Relaxed structures: Sb2S2Se

In Sb2S2Se, every Sb atom was replaced by Sc, As or Bi. Each began in the structure of Sb2S2Se, and the atoms and the lattice relaxed within its symmetry.

Sb2S2Se (R3m), relaxed in rev-vdW-DF2 (VASP):
{"group": "R3m", "cell": {"a": 3.96, "c": 27.756}, "sites": [["S", "3a", 0, 0, 0.0018], ["S", "3a", 0, 0, 0.7837], ["Sb", "3a", 0, 0, 0.3989], ["Sb", "3a", 0, 0, 0.6035], ["Se", "3a", 0, 0, 0.2122]]}

Sb2S2Se (R3m), relaxed in LDA (GPAW):
{"group": "R3m", "cell": {"a": 3.892, "c": 26.805}, "sites": [["S", "3a", 0, 0, 0.2142], ["S", "3a", 0, 0, 0.9981], ["Sb", "3a", 0, 0, 0.3974], ["Sb", "3a", 0, 0, 0.6003], ["Se", "3a", 0, 0, 0.79]]}

Sb2S2Se (R3m), relaxed in HSE06+D3(BJ) (VASP):
{"group": "R3m", "cell": {"a": 3.875, "c": 27.325}, "sites": [["S", "3a", 0, 0, 0.0017], ["S", "3a", 0, 0, 0.7833], ["Sb", "3a", 0, 0, 0.3988], ["Sb", "3a", 0, 0, 0.6036], ["Se", "3a", 0, 0, 0.2126]]}

Sb2S2Se (R3m), relaxed in vdW-DF (SIESTA):
{"group": "R3m", "cell": {"a": 4.099, "c": 29.469}, "sites": [["S", "3a", 0, 0, 0.0016], ["S", "3a", 0, 0, 0.7794], ["Sb", "3a", 0, 0, 0.3971], ["Sb", "3a", 0, 0, 0.6052], ["Se", "3a", 0, 0, 0.2166]]}

Sc2S2Se (R3m), relaxed in r2SCAN+D3(BJ) (VASP):
{"group": "R3m", "cell": {"a": 3.748, "c": 27.084}, "sites": [["S", "3a", 0, 0, 0.2255], ["S", "3a", 0, 0, 0.9988], ["Sc", "3a", 0, 0, 0.3936], ["Sc", "3a", 0, 0, 0.6032], ["Se", "3a", 0, 0, 0.7789]]}

Sc2S2Se (R3m), relaxed in HSE06+D3(BJ) (VASP):
{"group": "R3m", "cell": {"a": 3.702, "c": 26.446}, "sites": [["S", "3a", 0, 0, 0.2233], ["S", "3a", 0, 0, 0.9988], ["Sc", "3a", 0, 0, 0.3945], ["Sc", "3a", 0, 0, 0.6023], ["Se", "3a", 0, 0, 0.7812]]}

Sc2S2Se (R3m), relaxed in vdW-DF (SIESTA):
{"group": "R3m", "cell": {"a": 3.831, "c": 28.384}, "sites": [["S", "3a", 0, 0, 0.2289], ["S", "3a", 0, 0, 0.9988], ["Sc", "3a", 0, 0, 0.3922], ["Sc", "3a", 0, 0, 0.6045], ["Se", "3a", 0, 0, 0.7756]]}

As2S2Se (R3m), unstable to distortion according to a learned potential, relaxed in rev-vdW-DF2 (VASP):
{"group": "R3m", "cell": {"a": 3.691, "c": 27.0}, "sites": [["As", "3a", 0, 0, 0.394], ["As", "3a", 0, 0, 0.6039], ["S", "3a", 0, 0, 0.2205], ["S", "3a", 0, 0, 0.9982], ["Se", "3a", 0, 0, 0.7835]]}

As2S2Se (R3m), unstable to distortion according to a learned potential, relaxed in HSE06+D3(BJ) (VASP):
{"group": "R3m", "cell": {"a": 3.605, "c": 26.508}, "sites": [["As", "3a", 0, 0, 0.3939], ["As", "3a", 0, 0, 0.604], ["S", "3a", 0, 0, 0.221], ["S", "3a", 0, 0, 0.9982], ["Se", "3a", 0, 0, 0.783]]}

As2S2Se (R3m), unstable to distortion according to a learned potential, relaxed in vdW-DF (SIESTA):
{"group": "R3m", "cell": {"a": 3.834, "c": 28.86}, "sites": [["As", "3a", 0, 0, 0.3947], ["As", "3a", 0, 0, 0.6075], ["S", "3a", 0, 0, 0.0016], ["S", "3a", 0, 0, 0.7755], ["Se", "3a", 0, 0, 0.2207]]}

Bi2S2Se (R3m), relaxed in rev-vdW-DF2 (VASP):
{"group": "R3m", "cell": {"a": 4.076, "c": 28.113}, "sites": [["Bi", "3a", 0, 0, 0.3978], ["Bi", "3a", 0, 0, 0.5999], ["S", "3a", 0, 0, 0.2154], ["S", "3a", 0, 0, 0.9982], ["Se", "3a", 0, 0, 0.7887]]}

Bi2S2Se (R3m), relaxed in LDA (GPAW):
{"group": "R3m", "cell": {"a": 4.011, "c": 27.15}, "sites": [["Bi", "3a", 0, 0, 0.401], ["Bi", "3a", 0, 0, 0.6013], ["S", "3a", 0, 0, 0.0018], ["S", "3a", 0, 0, 0.787], ["Se", "3a", 0, 0, 0.209]]}

Bi2S2Se (R3m), relaxed in HSE06+D3(BJ) (VASP):
{"group": "R3m", "cell": {"a": 4.004, "c": 27.578}, "sites": [["Bi", "3a", 0, 0, 0.3981], ["Bi", "3a", 0, 0, 0.5996], ["S", "3a", 0, 0, 0.2152], ["S", "3a", 0, 0, 0.9982], ["Se", "3a", 0, 0, 0.7888]]}

Bi2S2Se (R3m), relaxed in vdW-DF (SIESTA):
{"group": "R3m", "cell": {"a": 4.205, "c": 29.724}, "sites": [["Bi", "3a", 0, 0, 0.3982], ["Bi", "3a", 0, 0, 0.6041], ["S", "3a", 0, 0, 0.0016], ["S", "3a", 0, 0, 0.7805], ["Se", "3a", 0, 0, 0.2157]]}

As2S2Se (R3m), held on the lattice of Sb2S2Se, relaxed in rev-vdW-DF2 (VASP):
{"group": "R3m", "cell": {"a": 3.959, "c": 27.756}, "sites": [["As", "3a", 0, 0, 0.3927], ["As", "3a", 0, 0, 0.6098], ["S", "3a", 0, 0, 0.0016], ["S", "3a", 0, 0, 0.7711], ["Se", "3a", 0, 0, 0.2248]]}

As2S2Se (R3m), held on the lattice of Sb2S2Se, relaxed in HSE06+D3(BJ) (VASP):
{"group": "R3m", "cell": {"a": 3.873, "c": 27.345}, "sites": [["As", "3a", 0, 0, 0.3923], ["As", "3a", 0, 0, 0.61], ["S", "3a", 0, 0, 0.0016], ["S", "3a", 0, 0, 0.7704], ["Se", "3a", 0, 0, 0.2257]]}

As2S2Se (R3m), held on the lattice of Sb2S2Se, relaxed in vdW-DF (SIESTA):
{"group": "R3m", "cell": {"a": 4.099, "c": 29.473}, "sites": [["As", "3a", 0, 0, 0.3897], ["As", "3a", 0, 0, 0.6079], ["S", "3a", 0, 0, 0.2314], ["S", "3a", 0, 0, 0.9985], ["Se", "3a", 0, 0, 0.7724]]}
